Relaxed structures: InGaSeTe

In InGaSeTe, every In atom was replaced by Na or Tl. Each began in the structure of InGaSeTe, and the atoms and the lattice relaxed within its symmetry.

InGaSeTe (R3m), relaxed in rev-vdW-DF2 (VASP):
{"group": "R3m", "cell": {"a": 4.083, "c": 25.144}, "sites": [["Ga", "3a", 0, 0, 0.1084], ["In", "3a", 0, 0, 0.0037], ["Se", "3a", 0, 0, 0.6194], ["Te", "3a", 0, 0, 0.8262]]}

NaGaSeTe (R3m), unstable to distortion according to a learned potential, relaxed in r2SCAN+D3(BJ) (VASP) (doubtful):
{"group": "R3m", "cell": {"a": 4.272, "c": 23.046}, "sites": [["Ga", "3a", 0, 0, 0.8732], ["Na", "3a", 0, 0, 0.0106], ["Se", "3a", 0, 0, 0.3987], ["Te", "3a", 0, 0, 0.1598]]}

NaGaSeTe (R3m), unstable to distortion according to a learned potential, relaxed in rev-vdW-DF2 (VASP):
{"group": "R3m", "cell": {"a": 4.313, "c": 23.378}, "sites": [["Ga", "3a", 0, 0, 0.8736], ["Na", "3a", 0, 0, 0.0105], ["Se", "3a", 0, 0, 0.3994], ["Te", "3a", 0, 0, 0.1589]]}

NaGaSeTe (R3m), unstable to distortion according to a learned potential, relaxed in LDA (CP2K):
{"group": "R3m", "cell": {"a": 4.161, "c": 23.219}, "sites": [["Ga", "3a", 0, 0, 0.8758], ["Na", "3a", 0, 0, 0.0073], ["Se", "3a", 0, 0, 0.4004], ["Te", "3a", 0, 0, 0.1588]]}

TlGaSeTe (R3m), relaxed in rev-vdW-DF2 (VASP):
{"group": "R3m", "cell": {"a": 4.142, "c": 24.742}, "sites": [["Ga", "3a", 0, 0, 0.1113], ["Se", "3a", 0, 0, 0.6146], ["Te", "3a", 0, 0, 0.8282], ["Tl", "3a", 0, 0, 0.0037]]}

TlGaSeTe (R3m), relaxed in LDA (CP2K):
{"group": "R3m", "cell": {"a": 4.068, "c": 24.263}, "sites": [["Ga", "3a", 0, 0, 0.111], ["Se", "3a", 0, 0, 0.6147], ["Te", "3a", 0, 0, 0.8283], ["Tl", "3a", 0, 0, 0.0037]]}

NaGaSeTe (R3m), held on the lattice of InGaSeTe, relaxed in r2SCAN+D3(BJ) (VASP):
{"group": "R3m", "cell": {"a": 4.048, "c": 25.319}, "sites": [["Ga", "3a", 0, 0, 0.8756], ["Na", "3a", 0, 0, 0.0073], ["Se", "3a", 0, 0, 0.4018], ["Te", "3a", 0, 0, 0.1576]]}

NaGaSeTe (R3m), held on the lattice of InGaSeTe, relaxed in rev-vdW-DF2 (VASP):
{"group": "R3m", "cell": {"a": 4.084, "c": 25.138}, "sites": [["Ga", "3a", 0, 0, 0.1224], ["Na", "3a", 0, 0, 0.9943], ["Se", "3a", 0, 0, 0.5984], ["Te", "3a", 0, 0, 0.8426]]}

NaGaSeTe (R3m), held on the lattice of InGaSeTe, relaxed in LDA (CP2K):
{"group": "R3m", "cell": {"a": 4.015, "c": 24.679}, "sites": [["Ga", "3a", 0, 0, 0.8776], ["Na", "3a", 0, 0, 0.005], ["Se", "3a", 0, 0, 0.4022], ["Te", "3a", 0, 0, 0.1575]]}
